Relaxed structures: CoPtNi6Si8

In CoPtNi6Si8, every Ni atom was replaced by Ru or Pd. Each began in the structure of CoPtNi6Si8, and the atoms and the lattice relaxed within its symmetry.

CoPtNi6Si8 (Pm), relaxed in PBEsol (VASP):
{"group": "Pm", "cell": {"a": 5.63, "b": 3.371, "c": 10.257, "beta": 90.24}, "sites": [["Co", "1a", 0.3062, 0, 0.7588], ["Ni", "1a", 0.1906, 0, 0.0044], ["Ni", "1a", 0.1938, 0, 0.5034], ["Ni", "1a", 0.3134, 0, 0.251], ["Ni", "1b", 0.688, 0.5, 0.7516], ["Ni", "1b", 0.688, 0.5, 0.2417], ["Ni", "1b", 0.8092, 0.5, 0.9943], ["Pt", "1b", 0.8136, 0.5, 0.4989], ["Si", "1a", 0.5661, 0, 0.5986], ["Si", "1a", 0.5863, 0, 0.0881], ["Si", "1a", 0.9185, 0, 0.8405], ["Si", "1a", 0.9255, 0, 0.3301], ["Si", "1b", 0.0871, 0.5, 0.1551], ["Si", "1b", 0.0981, 0.5, 0.671], ["Si", "1b", 0.4053, 0.5, 0.4037], ["Si", "1b", 0.4102, 0.5, 0.9088]]}

CoPtPd6Si8 (Pm), held on the lattice of CoPtNi6Si8, relaxed in PBEsol (VASP):
{"group": "Pm", "cell": {"a": 5.63, "b": 3.371, "c": 10.258, "beta": 90.24}, "sites": [["Co", "1a", 0.3123, 0, 0.7569], ["Pd", "1a", 0.1836, 0, 0.0045], ["Pd", "1a", 0.1875, 0, 0.5105], ["Pd", "1a", 0.3158, 0, 0.257], ["Pd", "1b", 0.6815, 0.5, 0.2417], ["Pd", "1b", 0.6822, 0.5, 0.7456], ["Pd", "1b", 0.8118, 0.5, 0.9901], ["Pt", "1b", 0.8166, 0.5, 0.499], ["Si", "1a", 0.5733, 0, 0.5937], ["Si", "1a", 0.5791, 0, 0.079], ["Si", "1a", 0.9173, 0, 0.3357], ["Si", "1a", 0.9339, 0, 0.8259], ["Si", "1b", 0.0795, 0.5, 0.1648], ["Si", "1b", 0.1068, 0.5, 0.676], ["Si", "1b", 0.3997, 0.5, 0.9016], ["Si", "1b", 0.4192, 0.5, 0.4178]]}
